Sc6Pd2GaSn3 (I4mm)

Sc6Pd2GaSn3 was derived from Sc3PdGa2 (P4/mmm) by replacing 75% of the Ga by Sn in an ordered pattern.

How was it computed?
We optimised the atoms and lattice with plane-wave r2SCAN, keeping the symmetry. For comparison we relaxed it with the hybrid HSE06 and PBEsol.

Computing times, on virtual CPUs of a shared AMD EPYC server
Method | k-points | One run
r2SCAN | 7×7×7 | 2.2 min on 1 CPU
PBEsol | 7×7×7 | 1.7 min on 1 CPU
r2SCAN+D3(BJ) | 7×7×7 | 99 s on 1 CPU
HSE06 | 7×7×7 | 2.4 min on 16 CPUs
One run is the wall time to compute the 12-atom cell from scratch, at fixed geometry with those k-points, plus any analysis of its bands, orbitals and charges, which differs between methods.

r2SCAN: This metal's shear constants change too much with the k-mesh or smearing to give. HSE06 tends to make a metal's bands too wide and its moments too large, so a GGA is often nearer to measurement. The density of states is a broadened average over interpolated bands, and can be 20% or more from the value at the Fermi level itself.

Where are the atoms?
The crystal is tetragonal, I4mm (No. 107), with a = 4.626 Å, c = 23.010 Å. Its sites are Sc 4b (0, 1/2, 0.4942), 4b (0, 1/2, 0.1806), 4b (0, 1/2, 0.3239); Sn 2a (0, 0, 0.0877), 2a (0, 0, 0.5881), 2a (0, 0, 0.4096); Ga 2a (0, 0, 0.9094); Pd 2a (0, 0, 0.2505), 2a (0, 0, 0.7571).

What does the calculation predict?
Property | r2SCAN | HSE06 | PBEsol
Formation energy (eV/atom) | −0.701 | −0.737 | −0.712
Volume per atom (Å³) | 20.52 | 20.66 | 19.92
Bulk modulus (GPa) | 79 | n/a | 85
Density of states within 0.4 eV of E_F (states/eV per atom) | 0.72 | 0.53 | 0.80
Shear modulus (GPa) | n/a | n/a | 30
Debye temperature from elasticity (K) | n/a | n/a | 270

It has no band gap in r2SCAN, and the states at the Fermi level are mainly Sc d. It has none in HSE06 either.

What is known of its stability?
At 0 K, PBEsol finds no imaginary vibration at the zone centre, though the machine-learned potential SevenNet-l3i5 finds it unstable against strain. Its r2SCAN energy of mixing from Sc3PdGa2 and Sc3PdSn2 in the P4/mmm structure is +11 meV/atom.